Relaxed structures: In3Al2As4Sb

In In3Al2As4Sb, a fraction x of the Sb atoms was replaced by P. Every composition used one cell of 20 atoms with 2 of these sites, and the atoms and the lattice relaxed.

In3Al2As4Sb (P1), relaxed in PBEsol (VASP):
20
Lattice="-7.053 2.1286 -0.0123 -0.0001 8.5142 0.0002 -1.9394 -2.1288 -9.0487" pbc="T T T"
In -8.286 2.129 -7.736
In -8.286 6.386 -7.736
As -5.723 2.13 -7.135
As -5.723 6.387 -7.135
Al -5.273 0.001 -5.893
Al -5.273 4.258 -5.893
Sb -2.674 0.001 -5.32
Sb -2.674 4.258 -5.32
Al -1.912 2.129 -3.95
Al -1.912 6.386 -3.95
As -6.505 4.255 -3.759
As -6.505 8.512 -3.759
In -5.743 2.126 -2.4
In -5.743 6.383 -2.4
As -3.162 2.128 -1.833
As -3.162 6.385 -1.833
In -2.536 4.256 -0.417
In -2.536 8.514 -0.417
As -6.983 2.129 -0.083
As -6.983 6.386 -0.083

In3Al2As4P (P1), relaxed in PBEsol (VASP):
20
Lattice="-6.8753 2.0771 0.0085 0 8.3085 0 -1.8641 -2.0772 -8.8624" pbc="T T T"
As -8.68 0 -8.814
As -8.68 4.154 -8.814
In -8.095 2.077 -7.355
In -8.095 6.231 -7.355
As -5.494 2.078 -6.934
As -5.494 6.233 -6.934
Al -4.899 0.001 -5.717
Al -4.899 4.155 -5.717
P -2.571 0.001 -5.178
P -2.571 4.155 -5.178
Al -1.942 2.078 -4.081
Al -1.942 6.232 -4.081
As -6.373 4.154 -3.737
As -6.373 8.308 -3.737
In -5.674 2.076 -2.306
In -5.674 6.23 -2.306
As -3.088 2.076 -1.911
As -3.088 6.23 -1.911
In -2.503 4.153 -0.445
In -2.503 8.307 -0.445
